Relaxed structures: HfSeTe

One point defect at a time was put into a sheet of strained HfSeTe: Se vacancy; Te vacancy. The perfect cell has 36 atoms. Its lattice was held, and the atoms relaxed.

A sheet of HfSeTe, under +2% of biaxial strain in its plane, relaxed in PBEsol (GPAW):
36
Lattice="11.6011 6.6979 0 -11.6011 6.6979 0 0 0 16.3842" pbc="T T F"
Te 0 0 6.549
Te -5.801 3.349 6.549
Te -1.934 3.349 6.549
Te 1.934 3.349 6.549
Te 5.801 3.349 6.549
Te -7.734 6.698 6.549
Te -3.867 6.698 6.549
Te 0 6.698 6.549
Te 3.867 6.698 6.549
Te 7.734 6.698 6.549
Te -1.934 10.047 6.549
Te 1.934 10.047 6.549
Hf -3.867 2.233 8.378
Hf 0 2.233 8.378
Hf 3.867 2.233 8.378
Hf -9.668 5.582 8.378
Hf -5.801 5.582 8.378
Hf -1.934 5.582 8.378
Hf 1.934 5.582 8.378
Hf 5.801 5.582 8.378
Hf 9.668 5.582 8.378
Hf -3.867 8.931 8.378
Hf 0 8.931 8.378
Hf 3.867 8.931 8.378
Se -1.934 1.116 9.826
Se 1.934 1.116 9.826
Se -7.734 4.465 9.826
Se -3.867 4.465 9.826
Se 0 4.465 9.826
Se 3.867 4.465 9.826
Se 7.734 4.465 9.826
Se -5.801 7.814 9.826
Se -1.934 7.814 9.826
Se 1.934 7.814 9.826
Se 5.801 7.814 9.826
Se 0 11.163 9.826

A neutral Se vacancy in a sheet of HfSeTe, under +2% of biaxial strain in its plane, 36-atom cell, relaxed in PBEsol (GPAW):
35
Lattice="11.6011 6.6979 0 -11.6011 6.6979 0 0 0 16.3842" pbc="T T F"
Te -2.135 3.465 6.43
Te 6.002 3.465 6.43
Te 1.934 9.814 6.43
Te -3.892 6.722 6.57
Te -0.008 6.664 6.57
Te 3.875 6.664 6.57
Te 7.759 6.722 6.57
Te -1.9 10.056 6.57
Te 5.767 10.056 6.57
Te 0.07 0.04 6.66
Te 1.934 3.268 6.66
Te -7.804 6.738 6.66
Hf -0.355 2.438 8.155
Hf 4.222 2.438 8.155
Hf 1.934 11.869 8.155
Hf 1.934 5.531 8.408
Hf -5.844 5.607 8.408
Hf 9.711 5.607 8.408
Hf -2.021 5.657 8.408
Hf 5.888 5.657 8.408
Hf -0.021 8.817 8.408
Hf 3.888 8.817 8.408
Hf -3.758 8.969 8.408
Hf 7.625 8.969 8.408
Se -1.936 1.189 9.815
Se -0.064 4.431 9.815
Se 3.931 4.431 9.815
Se -5.798 7.887 9.815
Se 0.061 11.125 9.815
Se 3.806 11.125 9.815
Se -3.923 4.497 9.872
Se 7.79 4.497 9.872
Se 1.934 7.75 9.872
Se -1.934 7.814 9.945
Se 5.801 7.814 9.945

A neutral Te vacancy in a sheet of HfSeTe, under +2% of biaxial strain in its plane, 36-atom cell, relaxed in PBEsol (GPAW):
35
Lattice="11.6011 6.6979 0 -11.6011 6.6979 0 0 0 16.3842" pbc="T T F"
Te -5.74 3.314 6.511
Te 5.74 3.314 6.511
Te -3.867 6.698 6.457
Te 3.867 6.698 6.457
Te 0 6.768 6.511
Te -1.858 3.337 6.574
Te 1.858 3.337 6.574
Te -7.782 6.639 6.574
Te 7.782 6.639 6.574
Te -1.961 10.118 6.574
Te 1.961 10.118 6.574
Hf -5.696 5.542 8.332
Hf 5.696 5.542 8.332
Hf -1.951 5.692 8.332
Hf 1.951 5.692 8.332
Hf -3.954 8.86 8.332
Hf 3.954 8.86 8.332
Hf -3.83 2.211 8.361
Hf 3.83 2.211 8.361
Hf 0 8.973 8.361
Hf 0 2.584 8.546
Hf -9.363 5.406 8.546
Hf 9.363 5.406 8.546
Se -1.833 1.058 9.713
Se 1.833 1.058 9.713
Se 0 11.28 9.713
Se -3.829 4.455 9.818
Se 3.829 4.455 9.818
Se -5.828 7.787 9.818
Se 5.828 7.787 9.818
Se -1.944 7.852 9.818
Se 1.944 7.852 9.818
Se -7.56 4.365 9.947
Se 7.56 4.365 9.947
Se 0 4.666 9.947
